Relaxed structures: AuBiTe

In AuBiTe, every Au atom was replaced by Cu or Ag. Each began in the structure of AuBiTe, and the atoms and the lattice relaxed within its symmetry.

AuBiTe (C2/c), relaxed in r2SCAN (our DFT code):
{"group": "C2/c", "cell": {"a": 12.285, "b": 4.686, "c": 12.833, "beta": 106.55}, "sites": [["Au", "8f", 0.1339, 0.2171, 0.1302], ["Bi", "8f", 0.0288, 0.2237, 0.9058], ["Te", "8f", 0.2011, 0.1396, 0.352]]}

AuBiTe (C2/c), relaxed in HSE12 (our DFT code):
{"group": "C2/c", "cell": {"a": 12.137, "b": 4.761, "c": 12.746, "beta": 105.63}, "sites": [["Au", "8f", 0.137, 0.2153, 0.1324], ["Bi", "8f", 0.0278, 0.2154, 0.9087], ["Te", "8f", 0.2008, 0.1326, 0.3529]]}

CuBiTe (C2/c), relaxed in PBEsol (our DFT code):
{"group": "C2/c", "cell": {"a": 12.08, "b": 4.148, "c": 12.672, "beta": 113.04}, "sites": [["Bi", "8f", 0.0158, 0.2299, 0.9024], ["Cu", "8f", 0.1515, 0.2368, 0.132], ["Te", "8f", 0.2038, 0.2049, 0.352]]}

CuBiTe (C2/c), relaxed in HSE06 (our DFT code):
{"group": "C2/c", "cell": {"a": 11.794, "b": 4.601, "c": 12.623, "beta": 107.27}, "sites": [["Bi", "8f", 0.021, 0.2122, 0.914], ["Cu", "8f", 0.1506, 0.2065, 0.1369], ["Te", "8f", 0.1993, 0.1286, 0.3498]]}

CuBiTe (C2/c), relaxed in HSE12 (our DFT code):
{"group": "C2/c", "cell": {"a": 11.772, "b": 4.634, "c": 12.617, "beta": 107.1}, "sites": [["Bi", "8f", 0.0212, 0.2097, 0.915], ["Cu", "8f", 0.1515, 0.2037, 0.1377], ["Te", "8f", 0.199, 0.1235, 0.3501]]}

CuBiTe (C2/c), relaxed in LDA (SIESTA):
{"group": "C2/c", "cell": {"a": 12.036, "b": 4.131, "c": 12.641, "beta": 113.3}, "sites": [["Bi", "8f", 0.0144, 0.2345, 0.901], ["Cu", "8f", 0.1538, 0.2378, 0.1316], ["Te", "8f", 0.2012, 0.2126, 0.3524]]}

AgBiTe (C2/c), relaxed in PBEsol (our DFT code):
{"group": "C2/c", "cell": {"a": 12.112, "b": 4.474, "c": 12.716, "beta": 104.62}, "sites": [["Ag", "8f", 0.1456, 0.243, 0.1295], ["Bi", "8f", 0.0242, 0.2171, 0.9055], ["Te", "8f", 0.1934, 0.1943, 0.352]]}

AgBiTe (C2/c), relaxed in HSE06 (our DFT code):
{"group": "C2/c", "cell": {"a": 12.111, "b": 4.803, "c": 13.007, "beta": 103.43}, "sites": [["Ag", "8f", 0.1497, 0.2176, 0.1359], ["Bi", "8f", 0.0243, 0.2006, 0.9156], ["Te", "8f", 0.1935, 0.1456, 0.3536]]}

AgBiTe (C2/c), relaxed in HSE12 (our DFT code):
{"group": "C2/c", "cell": {"a": 12.094, "b": 4.822, "c": 13.006, "beta": 103.33}, "sites": [["Ag", "8f", 0.1504, 0.216, 0.1364], ["Bi", "8f", 0.0242, 0.1987, 0.9164], ["Te", "8f", 0.1932, 0.1428, 0.3538]]}

CuBiTe (C2/c), held on the lattice of AuBiTe, relaxed in r2SCAN (our DFT code) (doubtful: two programs disagree under PBEsol):
{"group": "C2/c", "cell": {"a": 12.297, "b": 4.683, "c": 12.841, "beta": 106.57}, "sites": [["Bi", "8f", 0.0277, 0.2173, 0.9213], ["Cu", "8f", 0.15, 0.1636, 0.1382], ["Te", "8f", 0.2051, 0.0851, 0.3476]]}

CuBiTe (C2/c), held on the lattice of AuBiTe, relaxed in PBEsol (our DFT code) (doubtful: two programs disagree under PBEsol):
{"group": "C2/c", "cell": {"a": 12.391, "b": 4.343, "c": 12.692, "beta": 107.67}, "sites": [["Bi", "8f", 0.0238, 0.223, 0.9121], ["Cu", "8f", 0.1494, 0.2006, 0.1346], ["Te", "8f", 0.2059, 0.1453, 0.349]]}

CuBiTe (C2/c), held on the lattice of AuBiTe, relaxed in HSE06 (our DFT code):
{"group": "C2/c", "cell": {"a": 12.176, "b": 4.73, "c": 12.764, "beta": 105.72}, "sites": [["Bi", "8f", 0.026, 0.2131, 0.9212], ["Cu", "8f", 0.1526, 0.1679, 0.1392], ["Te", "8f", 0.2033, 0.0878, 0.3493]]}

CuBiTe (C2/c), held on the lattice of AuBiTe, relaxed in HSE12 (our DFT code):
{"group": "C2/c", "cell": {"a": 12.146, "b": 4.757, "c": 12.752, "beta": 105.6}, "sites": [["Bi", "8f", 0.0257, 0.211, 0.9216], ["Cu", "8f", 0.153, 0.1683, 0.1398], ["Te", "8f", 0.2027, 0.0856, 0.3497]]}

CuBiTe (C2/c), held on the lattice of AuBiTe, relaxed in LDA (SIESTA) (doubtful: it relaxed to a cell whose proportions differ from the given one's by over 8%):
{"group": "C2/c", "cell": {"a": 12.539, "b": 4.213, "c": 12.614, "beta": 106.43}, "sites": [["Bi", "8f", 0.0251, 0.2294, 0.9095], ["Cu", "8f", 0.1466, 0.2126, 0.1321], ["Te", "8f", 0.2065, 0.1709, 0.3495]]}
